Tetragonal In5P2As2Sb from first principles

The starting structure is that of InAs (F-43m), with 1/5 of the As replaced by Sb and 2/5 of the As replaced by P in one ordered arrangement.

Method
Structure relaxed by PBEsol in the program VASP. Relaxed separately: the machine-learned potential MACE-MPA-0+D3(BJ).

Computing times, on virtual CPUs of a shared server
Method | k-points | One run
PBEsol (VASP) | 6×6×6 | 4.4 min on 1 CPU
MACE-MPA-0+D3(BJ) | n/a | under 1 s on 1 CPU
One run is the wall time to compute the 10-atom cell from scratch, at fixed geometry with those k-points, plus any analysis of its bands, orbitals and charges, which differs between methods.

The formation energy's elemental references include orthorhombic P.

Properties
Formation energy (eV/atom): PBEsol gives −0.147, MACE-MPA-0+D3(BJ) gives −0.138
Volume per atom (Å³): PBEsol gives 28.26, MACE-MPA-0+D3(BJ) gives 28.64
Bulk modulus (GPa): PBEsol gives 56, MACE-MPA-0+D3(BJ) gives 60
Highest TO phonon at Γ (cm⁻¹): PBEsol gives 302, MACE-MPA-0+D3(BJ) gives 307

It has no band gap in PBEsol.

Stability
At 0 K, PBEsol finds no imaginary vibration at the zone centre.

Structure
The crystal is tetragonal (I-4m2). Its primitive cell in extended XYZ format, in Å:
10
Lattice="0 -4.3114 0 -4.3114 0 0 2.1557 -2.1557 -15.2012" pbc="T T T"
P 0 -4.311 -12.05
P -2.156 -2.156 -3.152
As 0 -4.311 -6.083
As -2.156 -2.156 -9.118
In 0 -2.156 -13.467
In 0 -2.156 -1.734
In -2.156 -4.311 -4.568
In 0 -2.156 -7.601
In -2.156 -4.311 -10.633
Sb 0 0 0